Relaxed structures: CsLiClBr

Hydrostatic pressure was applied to CsLiClBr. The atoms and the lattice relaxed at each pressure.

CsLiClBr (R3m), at 0.5 GPa, relaxed in PBE (VASP):
{"group": "R3m", "cell": {"a": 4.274, "c": 22.89}, "sites": [["Br", "3a", 0, 0, 0.2736], ["Cl", "3a", 0, 0, 0.7292], ["Cs", "3a", 0, 0, 0.496], ["Li", "3a", 0, 0, 0.0012]]}

CsLiClBr (R3m), at 1 GPa, relaxed in PBE (VASP):
{"group": "R3m", "cell": {"a": 4.224, "c": 22.819}, "sites": [["Br", "3a", 0, 0, 0.2737], ["Cl", "3a", 0, 0, 0.7287], ["Cs", "3a", 0, 0, 0.4961], ["Li", "3a", 0, 0, 0.0015]]}

CsLiClBr (R3m), at 1.5 GPa, relaxed in PBE (VASP):
{"group": "R3m", "cell": {"a": 4.178, "c": 22.759}, "sites": [["Br", "3a", 0, 0, 0.2737], ["Cl", "3a", 0, 0, 0.7283], ["Cs", "3a", 0, 0, 0.4962], ["Li", "3a", 0, 0, 0.0018]]}
